Relaxed structures: Mo4S2SeTe5

In Mo4S2SeTe5, every Mo atom was replaced by Zr, Sn or Re. Each began in the structure of Mo4S2SeTe5, and the atoms and the lattice relaxed within its symmetry.

Zr4S2SeTe5 (Pm), held on the lattice of Mo4S2SeTe5, relaxed in rev-vdW-DF2 (VASP):
{"group": "Pm", "cell": {"a": 5.898, "b": 3.411, "c": 13.639, "beta": 90.05}, "sites": [["S", "1b", 0.3253, 0.5, 0.3804], ["S", "1b", 0.6753, 0.5, 0.8715], ["Se", "1a", 0.8274, 0, 0.3924], ["Te", "1a", 0.171, 0, 0.5963], ["Te", "1a", 0.1767, 0, 0.9027], ["Te", "1a", 0.824, 0, 0.1065], ["Te", "1b", 0.3307, 0.5, 0.109], ["Te", "1b", 0.6721, 0.5, 0.5966], ["Zr", "1a", 0.1613, 0, 0.2661], ["Zr", "1a", 0.8338, 0, 0.7581], ["Zr", "1b", 0.3459, 0.5, 0.7528], ["Zr", "1b", 0.6565, 0.5, 0.2675]]}
